Relaxed structures: Mg10Al3In

In Mg10Al3In, every In atom was replaced by Cd, Sn or Tl. Each began in the structure of Mg10Al3In, and the atoms and the lattice relaxed within its symmetry.

Mg10Al3In (Cm), relaxed in r2SCAN (VASP):
{"group": "Cm", "cell": {"a": 15.359, "b": 6.103, "c": 7.196, "beta": 116.95}, "sites": [["Al", "2a", 0.1177, 0.5, 0.3485], ["Al", "2a", 0.3728, 0.5, 0.1085], ["Al", "2a", 0.3826, 0, 0.6525], ["In", "2a", 0.1278, 0, 0.8929], ["Mg", "2a", 0.0838, 0, 0.2471], ["Mg", "2a", 0.0908, 0.5, 0.9277], ["Mg", "2a", 0.4087, 0, 0.0722], ["Mg", "2a", 0.4145, 0.5, 0.7573], ["Mg", "4b", 0.2335, 0.2521, 0.7166], ["Mg", "4b", 0.2691, 0.2521, 0.2849], ["Mg", "4b", 0.498, 0.2484, 0.495]]}

Mg10Al3Tl (Cm), relaxed in r2SCAN (VASP):
{"group": "Cm", "cell": {"a": 15.369, "b": 6.107, "c": 7.19, "beta": 116.92}, "sites": [["Al", "2a", 0.1185, 0.5, 0.3501], ["Al", "2a", 0.373, 0.5, 0.1082], ["Al", "2a", 0.3826, 0, 0.6523], ["Mg", "2a", 0.0838, 0, 0.247], ["Mg", "2a", 0.0902, 0.5, 0.9284], ["Mg", "2a", 0.4101, 0, 0.0725], ["Mg", "2a", 0.4135, 0.5, 0.7549], ["Mg", "4b", 0.2336, 0.2519, 0.7186], ["Mg", "4b", 0.2694, 0.2525, 0.2849], ["Mg", "4b", 0.4977, 0.2479, 0.4937], ["Tl", "2a", 0.1268, 0, 0.8924]]}
